Relaxed structures: SnSi2Ge3

In SnSi2Ge3, one Sn atom in 4 (site 2 of 2) was replaced by Al, Ga or In. All runs used one cell of 24 atoms, in which the atoms and the lattice relaxed.

Al substituting for Sn (site 2 of 2) in SnSi2Ge3 (P1), 1 in 4, relaxed in PBEsol (GPAW):
24
Lattice="-0.0019 -7.9426 -0.0006 2.3393 3.9715 -6.6692 8.1764 1.9879 6.6665" pbc="T T T"
Al 5.027 1.987 -4.389
Si 1.188 -1.985 -3.323
Si 1.209 1.986 -3.314
Ge 3.496 1.986 -2.458
Ge 3.457 -1.984 -2.415
Sn 7.81 0.046 -2.177
Sn 7.793 3.926 -2.191
Si 3.823 -3.982 -1.079
Si 3.825 0.013 -1.078
Ge 6.113 -3.967 -0.195
Ge 6.115 -0.002 -0.192
Si 0.021 -3.967 0.008
Si 0.013 -0.002 0.005
Ge 2.274 -3.844 0.731
Ge 2.271 -0.125 0.728
Si 6.671 -1.985 1.106
Si 6.669 1.988 1.099
Ge 8.99 -1.988 1.937
Ge 8.992 1.993 1.935
Sn 2.694 -5.957 2.175
Ge 5.053 -1.992 2.837
Ge 5.156 -5.951 2.927
Ge 7.923 -3.966 5.313
Ge 7.9 0.001 5.306

Ga substituting for Sn (site 2 of 2) in SnSi2Ge3 (P1), 1 in 4, relaxed in PBEsol (GPAW):
24
Lattice="-0.0016 -7.9415 -0.0011 2.334 3.9704 -6.6594 8.168 1.9877 6.6606" pbc="T T T"
Ga 5.015 1.986 -4.394
Si 1.185 -1.985 -3.319
Si 1.209 1.985 -3.314
Ge 3.5 1.986 -2.473
Ge 3.451 -1.985 -2.413
Sn 7.803 0.046 -2.168
Sn 7.781 3.926 -2.183
Si 3.821 -3.983 -1.082
Si 3.821 0.013 -1.082
Ge 6.103 -3.965 -0.191
Ge 6.105 -0.003 -0.189
Si 0.027 -3.965 0.011
Si 0.011 -0.005 0.009
Ge 2.279 -3.845 0.736
Ge 2.271 -0.124 0.734
Si 6.647 -1.985 1.113
Si 6.662 1.987 1.097
Ge 8.97 -1.987 1.939
Ge 8.981 1.992 1.934
Sn 2.697 -5.957 2.178
Ge 5.023 -1.992 2.842
Ge 5.156 -5.95 2.928
Ge 7.925 -3.964 5.311
Ge 7.893 0 5.303

In substituting for Sn (site 2 of 2) in SnSi2Ge3 (P1), 1 in 4, relaxed in PBEsol (GPAW):
24
Lattice="0.0027 -7.9928 -0.0098 2.351 3.9876 -6.6848 8.2128 2.0033 6.685" pbc="T T T"
In 5.082 1.985 -4.387
Si 1.189 -6 -3.329
Si 1.189 -2.004 -3.339
Ge 3.462 -2.002 -2.423
Ge 3.451 1.995 -2.415
Sn 7.836 0.014 -2.194
Sn 7.847 3.972 -2.186
Si 3.847 -4.013 -1.091
Si 3.853 0.003 -1.088
Ge 6.147 -3.997 -0.202
Ge 6.147 -0.004 -0.195
Si 0.013 0.005 -0.002
Ge 2.259 -3.938 0.68
Ge 2.272 -0.05 0.687
Si 6.723 -2.002 1.089
Si 6.696 1.996 1.095
Ge 9.044 -2.003 1.931
Ge 9.026 2.002 1.94
Sn 2.721 -5.994 2.197
Ge 5.19 -5.99 2.927
Ge 5.195 -1.99 2.895
Ge 7.929 -3.996 5.316
Ge 7.947 0.012 5.329
Si 8.21 -2.001 6.672
